Relaxed structures: SrUO4

In SrUO4, every U atom was replaced by Mo, Te or W. Each began in the structure of SrUO4, and the atoms and the lattice relaxed within its symmetry.

SrUO4 (R-3m), relaxed in N12 (VASP):
{"group": "R-3m", "cell": {"a": 3.898, "c": 18.472}, "sites": [["O", "6c", 0, 0, 0.1402], ["O", "6c", 0, 0, 0.3936], ["Sr", "3a", 0, 0, 0], ["U", "3b", 0, 0, 0.5]]}

SrMoO4 (R-3m), unstable to distortion according to a learned potential, relaxed in r2SCAN (our DFT code):
{"group": "R-3m", "cell": {"a": 3.73, "c": 18.07}, "sites": [["Mo", "3b", 0, 0, 0.5], ["O", "6c", 0, 0, 0.1567], ["O", "6c", 0, 0, 0.398], ["Sr", "3a", 0, 0, 0]]}

SrMoO4 (R-3m), unstable to distortion according to a learned potential, relaxed in PBEsol (our DFT code):
{"group": "R-3m", "cell": {"a": 3.711, "c": 17.962}, "sites": [["Mo", "3b", 0, 0, 0.5], ["O", "6c", 0, 0, 0.1564], ["O", "6c", 0, 0, 0.3972], ["Sr", "3a", 0, 0, 0]]}

SrMoO4 (R-3m), unstable to distortion according to a learned potential, relaxed in N12 (VASP):
{"group": "R-3m", "cell": {"a": 3.707, "c": 17.993}, "sites": [["Mo", "3b", 0, 0, 0.5], ["O", "6c", 0, 0, 0.1565], ["O", "6c", 0, 0, 0.3981], ["Sr", "3a", 0, 0, 0]]}

SrMoO4 (R-3m), unstable to distortion according to a learned potential, relaxed in PBEsol+U (our DFT code):
{"group": "R-3m", "cell": {"a": 3.709, "c": 18.005}, "sites": [["Mo", "3b", 0, 0, 0.5], ["O", "6c", 0, 0, 0.1561], ["O", "6c", 0, 0, 0.3974], ["Sr", "3a", 0, 0, 0]]}

SrTeO4 (R-3m), unstable to distortion according to a learned potential, relaxed in PBEsol (our DFT code):
{"group": "R-3m", "cell": {"a": 3.803, "c": 18.211}, "sites": [["O", "6c", 0, 0, 0.1505], ["O", "6c", 0, 0, 0.3959], ["Sr", "3a", 0, 0, 0], ["Te", "3b", 0, 0, 0.5]]}

SrTeO4 (R-3m), unstable to distortion according to a learned potential, relaxed in N12 (VASP):
{"group": "R-3m", "cell": {"a": 3.773, "c": 18.282}, "sites": [["O", "6c", 0, 0, 0.1505], ["O", "6c", 0, 0, 0.3969], ["Sr", "3a", 0, 0, 0], ["Te", "3b", 0, 0, 0.5]]}

SrTeO4 (R-3m), unstable to distortion according to a learned potential, relaxed in PBEsol+U (our DFT code):
{"group": "R-3m", "cell": {"a": 3.803, "c": 18.21}, "sites": [["O", "6c", 0, 0, 0.1505], ["O", "6c", 0, 0, 0.3959], ["Sr", "3a", 0, 0, 0], ["Te", "3b", 0, 0, 0.5]]}

SrWO4 (R-3m), unstable to distortion according to a learned potential, relaxed in r2SCAN (our DFT code):
{"group": "R-3m", "cell": {"a": 3.706, "c": 18.34}, "sites": [["O", "6c", 0, 0, 0.1566], ["O", "6c", 0, 0, 0.3986], ["Sr", "3a", 0, 0, 0], ["W", "3b", 0, 0, 0.5]]}

SrWO4 (R-3m), unstable to distortion according to a learned potential, relaxed in PBEsol (our DFT code):
{"group": "R-3m", "cell": {"a": 3.695, "c": 18.222}, "sites": [["O", "6c", 0, 0, 0.1563], ["O", "6c", 0, 0, 0.3978], ["Sr", "3a", 0, 0, 0], ["W", "3b", 0, 0, 0.5]]}

SrWO4 (R-3m), unstable to distortion according to a learned potential, relaxed in N12 (VASP):
{"group": "R-3m", "cell": {"a": 3.69, "c": 18.253}, "sites": [["O", "6c", 0, 0, 0.1565], ["O", "6c", 0, 0, 0.3985], ["Sr", "3a", 0, 0, 0], ["W", "3b", 0, 0, 0.5]]}

SrWO4 (R-3m), unstable to distortion according to a learned potential, relaxed in PBEsol+U (our DFT code):
{"group": "R-3m", "cell": {"a": 3.695, "c": 18.222}, "sites": [["O", "6c", 0, 0, 0.1563], ["O", "6c", 0, 0, 0.3978], ["Sr", "3a", 0, 0, 0], ["W", "3b", 0, 0, 0.5]]}

SrMoO4 (R-3m), held on the lattice of SrUO4, relaxed in r2SCAN (our DFT code):
{"group": "R-3m", "cell": {"a": 3.921, "c": 18.552}, "sites": [["Mo", "3b", 0, 0, 0.5], ["O", "6c", 0, 0, 0.1589], ["O", "6c", 0, 0, 0.4001], ["Sr", "3a", 0, 0, 0]]}

SrMoO4 (R-3m), held on the lattice of SrUO4, relaxed in PBEsol (our DFT code):
{"group": "R-3m", "cell": {"a": 3.891, "c": 18.469}, "sites": [["Mo", "3b", 0, 0, 0.5], ["O", "6c", 0, 0, 0.1588], ["O", "6c", 0, 0, 0.3995], ["Sr", "3a", 0, 0, 0]]}

SrMoO4 (R-3m), held on the lattice of SrUO4, relaxed in N12 (VASP):
{"group": "R-3m", "cell": {"a": 3.897, "c": 18.472}, "sites": [["Mo", "3b", 0, 0, 0.5], ["O", "6c", 0, 0, 0.1586], ["O", "6c", 0, 0, 0.4002], ["Sr", "3a", 0, 0, 0]]}

SrMoO4 (R-3m), held on the lattice of SrUO4, relaxed in PBEsol+U (our DFT code):
{"group": "R-3m", "cell": {"a": 3.92, "c": 18.322}, "sites": [["Mo", "3b", 0, 0, 0.5], ["O", "6c", 0, 0, 0.1584], ["O", "6c", 0, 0, 0.399], ["Sr", "3a", 0, 0, 0]]}
